Relaxed structures: Bi

A uniaxial stress strained pure Bi along [11-20]. Positive strain is tensile. The atoms and the rest of the lattice relaxed, so that the only stress is the imposed one.

Bi (R-3m), -1.5% uniaxial strain along [11-20], relaxed in r2SCAN (VASP):
{"group": "C2/m", "cell": {"a": 7.892, "b": 4.467, "c": 4.942, "beta": 122.84}, "sites": [["Bi", "4i", 0.232, 0, 0.6948]]}

Bi (R-3m), -1.5% uniaxial strain along [11-20], relaxed in PBEsol (VASP):
{"group": "C2/m", "cell": {"a": 7.878, "b": 4.46, "c": 4.724, "beta": 124.28}, "sites": [["Bi", "4i", 0.2364, 0, 0.7099]]}

Bi (R-3m), -0.75% uniaxial strain along [11-20], relaxed in r2SCAN (VASP):
{"group": "C2/m", "cell": {"a": 7.874, "b": 4.501, "c": 4.911, "beta": 122.62}, "sites": [["Bi", "4i", 0.2318, 0, 0.695]]}

Bi (R-3m), -0.75% uniaxial strain along [11-20], relaxed in PBEsol (VASP):
{"group": "C2/m", "cell": {"a": 7.861, "b": 4.494, "c": 4.698, "beta": 124.13}, "sites": [["Bi", "4i", 0.2364, 0, 0.71]]}

Bi (R-3m), +0.75% uniaxial strain along [11-20], relaxed in r2SCAN (VASP):
{"group": "C2/m", "cell": {"a": 7.836, "b": 4.569, "c": 4.855, "beta": 122.28}, "sites": [["Bi", "4i", 0.2318, 0, 0.6953]]}

Bi (R-3m), +0.75% uniaxial strain along [11-20], relaxed in PBEsol (VASP):
{"group": "C2/m", "cell": {"a": 7.824, "b": 4.562, "c": 4.655, "beta": 123.81}, "sites": [["Bi", "4i", 0.2367, 0, 0.7098]]}

Bi (R-3m), +1.5% uniaxial strain along [11-20], relaxed in r2SCAN (VASP):
{"group": "C2/m", "cell": {"a": 7.816, "b": 4.603, "c": 4.827, "beta": 122.09}, "sites": [["Bi", "4i", 0.2318, 0, 0.6954]]}

Bi (R-3m), +1.5% uniaxial strain along [11-20], relaxed in PBEsol (VASP):
{"group": "C2/m", "cell": {"a": 7.807, "b": 4.596, "c": 4.631, "beta": 123.68}, "sites": [["Bi", "4i", 0.237, 0, 0.7101]]}

Bi (R-3m), +1.5% uniaxial strain along [11-20], relaxed in LDA (GPAW):
{"group": "C2/m", "cell": {"a": 7.745, "b": 4.56, "c": 4.578, "beta": 123.82}, "sites": [["Bi", "4i", 0.2376, 0, 0.7112]]}

Bi (R-3m), +1.5% uniaxial strain along [11-20], other dimensions held, relaxed in r2SCAN (VASP):
{"group": "C2/m", "cell": {"a": 7.855, "b": 4.603, "c": 4.882, "beta": 122.44}, "sites": [["Bi", "4i", 0.2323, 0, 0.6937]]}

Bi (R-3m), +1.5% uniaxial strain along [11-20], other dimensions held, relaxed in PBEsol (VASP):
{"group": "C2/m", "cell": {"a": 7.843, "b": 4.596, "c": 4.675, "beta": 124.0}, "sites": [["Bi", "4i", 0.2377, 0, 0.7085]]}
